Relaxed structures: Cs2UCl6

In Cs2UCl6, every Cl atom was replaced by Br or I. Each began in the structure of Cs2UCl6, and the atoms and the lattice relaxed within its symmetry.

Cs2UCl6 (P-3m1), spin-polarized, relaxed in PBEsol (our DFT code):
{"group": "P-3m1", "cell": {"a": 7.423, "c": 6.031}, "sites": [["Cl", "6i", 0.1682, 0.3364, 0.2395], ["Cs", "2d", "1/3", "2/3", 0.7373], ["U", "1a", 0, 0, 0]]}

Cs2UCl6 (P-3m1), spin-polarized, relaxed in PBEsol+U (VASP):
{"group": "P-3m1", "cell": {"a": 7.449, "c": 6.039}, "sites": [["Cl", "6i", 0.1692, 0.3384, 0.2422], ["Cs", "2d", "1/3", "2/3", 0.7364], ["U", "1a", 0, 0, 0]]}

Cs2UCl6 (P-3m1), spin-polarized, relaxed in r2SCAN (VASP):
{"group": "P-3m1", "cell": {"a": 7.544, "c": 6.047}, "sites": [["Cl", "6i", 0.1687, 0.3373, 0.2373], ["Cs", "2d", "1/3", "2/3", 0.7338], ["U", "1a", 0, 0, 0]]}

Cs2UI6 (P-3m1), spin-polarized, relaxed in PBEsol+U (VASP):
{"group": "P-3m1", "cell": {"a": 8.278, "c": 6.848}, "sites": [["Cs", "2d", "1/3", "2/3", 0.7663], ["I", "6i", 0.171, 0.342, 0.2512], ["U", "1a", 0, 0, 0]]}

Cs2UI6 (P-3m1), spin-polarized, relaxed in r2SCAN (VASP):
{"group": "P-3m1", "cell": {"a": 8.453, "c": 6.986}, "sites": [["Cs", "2d", "1/3", "2/3", 0.7586], ["I", "6i", 0.17, 0.34, 0.244], ["U", "1a", 0, 0, 0]]}
